Crystal record: Au2Nb3S6Te (P-62m)

Au2Nb3S6Te was derived from Ag2Nb3S6Te (Amm2) by replacing Ag by Au.

Method
We optimised the atoms and lattice with plane-wave PBEsol in VASP, keeping the symmetry. For comparison we relaxed it with the machine-learned potential PET-OMAD-S and r2SCAN+rVV10 (VASP).

Computing times, on virtual CPUs of a shared Intel Xeon server
Method | k-points | One run
PBEsol (VASP) | 4×6×6 | 4 min on 1 CPU
r2SCAN+rVV10 (VASP) | 4×6×6 | 2.2 min on 6 CPUs
PET-OMAD-S | n/a | under 1 s on 1 CPU
One run is the wall time to compute the 12-atom cell from scratch, at fixed geometry with those k-points, plus any analysis of its bands, orbitals and charges, which differs between methods.

The formation energy's elemental references include the S8 molecule. The density of states is a broadened average over interpolated bands, and can be 20% or more from the value at the Fermi level itself.

Structure
data_Au2Nb3S6Te
_symmetry_space_group_name_H-M 'P-62m'
_symmetry_Int_Tables_number 189
_cell_length_a 5.659
_cell_length_b 5.659
_cell_length_c 8.018
_cell_angle_alpha 90
_cell_angle_beta 90
_cell_angle_gamma 120
loop_
_atom_site_label
_atom_site_fract_x
_atom_site_fract_y
_atom_site_fract_z
S1 0.3333 0.6667 0.2997
S2 0 0 0.3166
Nb1 0 0.6574 0.5
Au1 0.3333 0.6667 0
Te1 0 0 0

Properties
Property | PBEsol | PET-OMAD-S | r2SCAN+rVV10
Formation energy (eV/atom) | −0.875 | −0.858 | −0.939
Volume per atom (Å³) | 18.53 | 18.63 | 19.22
Density of states within 0.4 eV of E_F (states/eV per atom) | 0.37 | n/a | 0.38

It has no band gap in PBEsol, and the states at the Fermi level are mainly Nb d and Au d.

Stability
At 0 K, PET-OMAD-S finds it unstable, with imaginary vibration at the zone centre (down to 32i cm⁻¹).